Relaxed structures: Ga3Al3P5As

In Ga3Al3P5As, every Ga atom was replaced by B, In or Sb. Each began in the structure of Ga3Al3P5As, and the atoms and the lattice relaxed within its symmetry.

Sb3Al3P5As (Pmm2), held on the lattice of Ga3Al3P5As, relaxed in PBE (VASP):
{"group": "Pmm2", "cell": {"a": 3.924, "b": 11.775, "c": 5.534}, "sites": [["Al", "1d", 0.5, 0.5, 0.3717], ["Al", "2h", 0.5, 0.1603, 0.5595], ["As", "1c", 0.5, 0, 0.8329], ["P", "1b", 0, 0.5, 0.151], ["P", "2g", 0, 0.1945, 0.3564], ["P", "2h", 0.5, 0.3548, 0.6498], ["Sb", "1a", 0, 0, 0.1624], ["Sb", "2g", 0, 0.3107, 0.9253]]}
